Relaxed structures: V3Cr3Mn2

One point defect at a time was put into V3Cr3Mn2: V vacancy (site 2 of 3); V vacancy (site 3 of 3). The perfect cell has 32 atoms. Its lattice was held, and the atoms relaxed.

V3Cr3Mn2 (Pmmm), relaxed in r2SCAN+rVV10:
{"group": "Pmmm", "cell": {"a": 4.021, "b": 4.044, "c": 5.701}, "sites": [["Cr", "1h", 0.5, 0.5, 0.5], ["Cr", "2r", 0, 0.5, 0.2533], ["Mn", "2s", 0.5, 0, 0.2524], ["V", "1a", 0, 0, 0], ["V", "1c", 0, 0, 0.5], ["V", "1f", 0.5, 0.5, 0]]}

A neutral V vacancy (site 2 of 3) in V3Cr3Mn2 (Pmmm), 32-atom cell, relaxed in r2SCAN:
{"group": "Immm", "cell": {"a": 8.062, "b": 8.108, "c": 11.428}, "sites": [["Cr", "8l", 0, 0.2456, 0.1201], ["Cr", "8l", 0, 0.2496, 0.3757], ["Cr", "8n", 0.2482, 0.2451, 0], ["Mn", "8m", 0.2495, 0.5, 0.1239], ["Mn", "8m", 0.2495, 0, 0.1228], ["V", "2b", 0, 0.5, 0.5], ["V", "2c", 0, 0, 0.5], ["V", "2d", 0, 0.5, 0], ["V", "4i", 0, 0, 0.2465], ["V", "4j", 0, 0.5, 0.2508], ["V", "8k", 0.25, 0.25, 0.25]]}

A neutral V vacancy (site 2 of 3) in V3Cr3Mn2 (Pmmm), 32-atom cell, relaxed in PBEsol:
{"group": "Immm", "cell": {"a": 8.014, "b": 8.061, "c": 11.364}, "sites": [["Cr", "8l", 0, 0.2466, 0.1211], ["Cr", "8l", 0, 0.2495, 0.3757], ["Cr", "8n", 0.2477, 0.2454, 0], ["Mn", "8m", 0.2492, 0, 0.1225], ["Mn", "8m", 0.2499, 0, 0.3759], ["V", "2b", 0, 0.5, 0.5], ["V", "2c", 0, 0, 0.5], ["V", "2d", 0, 0.5, 0], ["V", "4i", 0, 0, 0.2461], ["V", "4j", 0, 0.5, 0.2503], ["V", "8k", 0.25, 0.25, 0.25]]}

A neutral V vacancy (site 2 of 3) in V3Cr3Mn2 (Pmmm), 32-atom cell, relaxed in r2SCAN+rVV10:
{"group": "Immm", "cell": {"a": 8.043, "b": 8.089, "c": 11.401}, "sites": [["Cr", "8l", 0, 0.2455, 0.3799], ["Cr", "8l", 0, 0.2496, 0.1243], ["Cr", "8n", 0.2482, 0.2451, 0.5], ["Mn", "8m", 0.2494, 0, 0.3772], ["Mn", "8m", 0.2495, 0.5, 0.3761], ["V", "2a", 0, 0, 0], ["V", "2b", 0, 0.5, 0.5], ["V", "2d", 0, 0.5, 0], ["V", "4i", 0, 0, 0.2536], ["V", "4j", 0, 0.5, 0.2493], ["V", "8k", 0.25, 0.25, 0.25]]}

A neutral V vacancy (site 3 of 3) in V3Cr3Mn2 (Pmmm), 32-atom cell, relaxed in r2SCAN:
{"group": "Immm", "cell": {"a": 8.062, "b": 8.108, "c": 11.428}, "sites": [["Cr", "4i", 0, 0, 0.2462], ["Cr", "4j", 0, 0.5, 0.2497], ["Cr", "8m", 0.2454, 0, 0.1261], ["Cr", "8m", 0.2495, 0.5, 0.1265], ["Mn", "8l", 0, 0.2496, 0.1274], ["Mn", "8l", 0, 0.2502, 0.3751], ["V", "2b", 0, 0.5, 0.5], ["V", "2c", 0, 0, 0.5], ["V", "2d", 0, 0.5, 0], ["V", "8k", 0.25, 0.25, 0.25], ["V", "8n", 0.2446, 0.2476, 0]]}

A neutral V vacancy (site 3 of 3) in V3Cr3Mn2 (Pmmm), 32-atom cell, relaxed in PBEsol:
{"group": "Immm", "cell": {"a": 8.014, "b": 8.061, "c": 11.364}, "sites": [["Cr", "4i", 0, 0, 0.2463], ["Cr", "4j", 0, 0.5, 0.25], ["Cr", "8m", 0.2463, 0, 0.1262], ["Cr", "8m", 0.2497, 0.5, 0.126], ["Mn", "8l", 0, 0.2491, 0.1267], ["Mn", "8l", 0, 0.2498, 0.3753], ["V", "2b", 0, 0.5, 0.5], ["V", "2c", 0, 0, 0.5], ["V", "2d", 0, 0.5, 0], ["V", "8k", 0.25, 0.25, 0.25], ["V", "8n", 0.2446, 0.2469, 0]]}

A neutral V vacancy (site 3 of 3) in V3Cr3Mn2 (Pmmm), 32-atom cell, relaxed in r2SCAN+rVV10:
{"group": "Immm", "cell": {"a": 8.043, "b": 8.089, "c": 11.401}, "sites": [["Cr", "4i", 0, 0, 0.2497], ["Cr", "4j", 0, 0.5, 0.2462], ["Cr", "8m", 0.2453, 0.5, 0.126], ["Cr", "8m", 0.2495, 0, 0.1265], ["Mn", "8l", 0, 0.2498, 0.3751], ["Mn", "8l", 0, 0.2505, 0.1273], ["V", "2a", 0, 0, 0], ["V", "2b", 0, 0.5, 0.5], ["V", "2c", 0, 0, 0.5], ["V", "8k", 0.25, 0.25, 0.25], ["V", "8n", 0.2446, 0.2525, 0]]}
